Relaxed structures: Ni3Al4

In Ni3Al4, every Al atom was replaced by Ga or Ru. Each began in the structure of Ni3Al4, and the atoms and the lattice relaxed within its symmetry.

Ni3Ga4 (C2/m), relaxed in PBE:
{"group": "C2/m", "cell": {"a": 11.62, "b": 3.849, "c": 4.829, "beta": 106.34}, "sites": [["Ga", "4i", 0.0777, 0.5, 0.3079], ["Ga", "4i", 0.1711, 0, 0.8049], ["Ni", "2a", 0, 0, 0], ["Ni", "4i", 0.2118, 0, 0.3295]]}

Ni3Ga4 (C2/m), held on the lattice of Ni3Al4, relaxed in PBE:
{"group": "C2/m", "cell": {"a": 11.444, "b": 3.883, "c": 4.787, "beta": 107.54}, "sites": [["Ga", "4i", 0.0759, 0.5, 0.3068], ["Ga", "4i", 0.1702, 0, 0.8011], ["Ni", "2a", 0, 0, 0], ["Ni", "4i", 0.2137, 0, 0.3297]]}
